Trigonal Ag3Cu3GaSb from first principles

The starting structure is that of Cu3Sn (Fm-3m), with Sn replaced by equal parts of Ga and Sb and half of the Cu replaced by Ag in one ordered arrangement.

We optimised the atoms and lattice with plane-wave PBE in VASP, keeping the symmetry. For comparison we relaxed it with the machine-learned potential PET-OMat-S.

Computing times, on virtual CPUs of a shared server
Method | k-points | One run
PBE (VASP) | 10×10×10 | 4.9 min on 2 CPUs
LAK (VASP) | 10×10×10 | 7.6 min on 8 CPUs
PET-OMat-S | n/a | under 1 s on 1 CPU
One run is the wall time to compute the 8-atom cell from scratch, at fixed geometry with those k-points, plus any analysis of its bands, orbitals and charges, which differs between methods.

A machine-learned potential finds that this structure, once disturbed, distorts and gains at least 79 meV per atom. The density of states is a broadened average over interpolated bands, and can be 20% or more from the value at the Fermi level itself.

data_Ag3Cu3GaSb
_symmetry_space_group_name_H-M 'R3m'
_symmetry_Int_Tables_number 160
_cell_length_a 4.467
_cell_length_b 4.467
_cell_length_c 23.296
_cell_angle_alpha 90
_cell_angle_beta 90
_cell_angle_gamma 120
loop_
_atom_site_label
_atom_site_fract_x
_atom_site_fract_y
_atom_site_fract_z
Cu1 0 0 0.7645
Cu2 0 0 0.2393
Cu3 0 0 0.8742
Ga1 0 0 0.5016
Ag1 0 0 0.126
Ag2 0 0 0.3855
Ag3 0 0 0.6131
Sb1 0 0 0.9957

At 0 K, PET-OMat-S finds it unstable against strain. In PBE it is unstable against its elements.

Property | PBE | PET-OMat-S
Formation energy (eV/atom) | 0.115 | 0.120
Volume per atom (Å³) | 16.77 | 16.72
Density of states at E_F (states/eV per atom) | 0.26 | n/a

It has no band gap in PBE.